Relaxed structures: Sr2CuO2Br2

A uniaxial stress strained Sr2CuO2Br2 along [001]. Positive strain is tensile. The atoms and the rest of the lattice relaxed, so that the only stress is the imposed one.

Sr2CuO2Br2 (I4/mmm), relaxed in r2SCAN+D3(BJ) (VASP):
{"group": "I4/mmm", "cell": {"a": 3.973, "c": 17.257}, "sites": [["Br", "4e", 0, 0, 0.178], ["Cu", "2a", 0, 0, 0], ["O", "4c", 0, 0.5, 0], ["Sr", "4e", 0, 0, 0.4028]]}

Sr2CuO2Br2 (I4/mmm), relaxed in PBE+D3(BJ) (Quantum ESPRESSO) (doubtful):
{"group": "I4/mmm", "cell": {"a": 3.986, "c": 17.023}, "sites": [["Br", "4e", 0, 0, 0.18], ["Cu", "2a", 0, 0, 0], ["O", "4c", 0, 0.5, 0], ["Sr", "4e", 0, 0, 0.4014]]}

Sr2CuO2Br2 (I4/mmm), +0.75% uniaxial strain along [001], relaxed in r2SCAN+D3(BJ) (VASP):
{"group": "I4/mmm", "cell": {"a": 3.97, "c": 17.386}, "sites": [["Br", "4e", 0, 0, 0.1773], ["Cu", "2a", 0, 0, 0], ["O", "4c", 0, 0.5, 0], ["Sr", "4e", 0, 0, 0.4034]]}

Sr2CuO2Br2 (I4/mmm), +0.75% uniaxial strain along [001], relaxed in PBE+D3(BJ) (Quantum ESPRESSO) (doubtful):
{"group": "I4/mmm", "cell": {"a": 3.983, "c": 17.142}, "sites": [["Br", "4e", 0, 0, 0.1794], ["Cu", "2a", 0, 0, 0], ["O", "4c", 0, 0.5, 0], ["Sr", "4e", 0, 0, 0.4019]]}

Sr2CuO2Br2 (I4/mmm), +1.5% uniaxial strain along [001], relaxed in r2SCAN+D3(BJ) (VASP):
{"group": "I4/mmm", "cell": {"a": 3.966, "c": 17.515}, "sites": [["Br", "4e", 0, 0, 0.1767], ["Cu", "2a", 0, 0, 0], ["O", "4c", 0, 0.5, 0], ["Sr", "4e", 0, 0, 0.404]]}

Sr2CuO2Br2 (I4/mmm), +1.5% uniaxial strain along [001], relaxed in PBE+D3(BJ) (Quantum ESPRESSO) (doubtful):
{"group": "I4/mmm", "cell": {"a": 3.978, "c": 17.27}, "sites": [["Br", "4e", 0, 0, 0.1787], ["Cu", "2a", 0, 0, 0], ["O", "4c", 0, 0.5, 0], ["Sr", "4e", 0, 0, 0.4025]]}

Sr2CuO2Br2 (I4/mmm), +2.25% uniaxial strain along [001], relaxed in r2SCAN+D3(BJ) (VASP):
{"group": "I4/mmm", "cell": {"a": 3.962, "c": 17.645}, "sites": [["Br", "4e", 0, 0, 0.1759], ["Cu", "2a", 0, 0, 0], ["O", "4c", 0, 0.5, 0], ["Sr", "4e", 0, 0, 0.4046]]}

Sr2CuO2Br2 (I4/mmm), +2.25% uniaxial strain along [001], relaxed in PBE+D3(BJ) (Quantum ESPRESSO) (doubtful):
{"group": "I4/mmm", "cell": {"a": 3.974, "c": 17.398}, "sites": [["Br", "4e", 0, 0, 0.1781], ["Cu", "2a", 0, 0, 0], ["O", "4c", 0, 0.5, 0], ["Sr", "4e", 0, 0, 0.4031]]}

Sr2CuO2Br2 (I4/mmm), +2.25% uniaxial strain along [001], other dimensions held, relaxed in r2SCAN+D3(BJ) (VASP):
{"group": "I4/mmm", "cell": {"a": 3.973, "c": 17.645}, "sites": [["Br", "4e", 0, 0, 0.1756], ["Cu", "2a", 0, 0, 0], ["O", "4c", 0, 0.5, 0], ["Sr", "4e", 0, 0, 0.4047]]}

Sr2CuO2Br2 (I4/mmm), +2.25% uniaxial strain along [001], other dimensions held, relaxed in PBE+D3(BJ) (Quantum ESPRESSO) (doubtful):
{"group": "I4/mmm", "cell": {"a": 3.987, "c": 17.398}, "sites": [["Br", "4e", 0, 0, 0.1778], ["Cu", "2a", 0, 0, 0], ["O", "4c", 0, 0.5, 0], ["Sr", "4e", 0, 0, 0.4032]]}
